Relaxed structures: SnGeO4

In SnGeO4, one Sn atom in 4 was replaced by Al, Ta or Bi. All runs used one cell of 24 atoms, in which the atoms and the lattice relaxed.

Al substituting for Sn in SnGeO4 (P-421m), 1 in 4, relaxed in PBEsol (GPAW):
24
Lattice="-4.5602 4.5602 0 -4.5597 -4.5597 0 4.56 -0.0003 6.0245" pbc="T T T"
Al -4.56 -2.28 0.778
Sn -4.56 2.28 0.785
O -3.182 -3.657 0.858
O -5.937 -0.902 0.858
O -1.418 -0.862 0.855
O -3.142 0.862 0.855
O -3.667 -1.386 2.247
O -0.893 1.387 2.247
Ge -6.84 0 2.257
Ge -2.28 0 2.285
O -5.474 1.366 2.377
O -3.646 3.194 2.377
O -1.367 -0.912 3.678
O -3.193 0.913 3.678
O 1.364 0.916 3.661
Ge 0 2.28 3.652
O -1.365 3.644 3.661
Ge 0 -2.28 3.811
O -3.709 -1.429 5.147
O -0.851 1.429 5.147
Sn 2.28 0 5.245
O -0.836 -3.116 5.279
O 0.836 -1.444 5.279
Sn -2.28 0 5.28

Ta substituting for Sn in SnGeO4 (P-421m), 1 in 4, relaxed in PBEsol (GPAW):
24
Lattice="-4.6062 4.6062 0 -4.6142 -4.6142 0 4.6102 0.004 6.1439" pbc="T T T"
Ta -4.612 -2.309 0.805
Sn -4.608 2.301 0.807
O -3.19 -3.731 0.87
O -6.034 -0.887 0.87
O -1.442 -0.865 0.865
O -3.168 0.861 0.865
O -3.71 -1.406 2.334
Ge -2.305 -0.002 2.33
O -0.901 1.402 2.334
Ge -6.915 -0.006 2.354
O -5.543 1.367 2.383
O -3.674 3.235 2.383
O -1.384 -0.924 3.738
O -3.227 0.92 3.738
Ge -0.002 -2.305 3.783
O 1.381 0.926 3.758
Ge 0.002 2.305 3.818
O -1.377 3.684 3.758
O -0.85 -3.153 5.331
O 0.846 -1.458 5.331
O -3.743 -1.44 5.293
Sn -2.305 -0.002 5.333
O -0.867 1.436 5.293
Sn 2.305 0.002 5.35
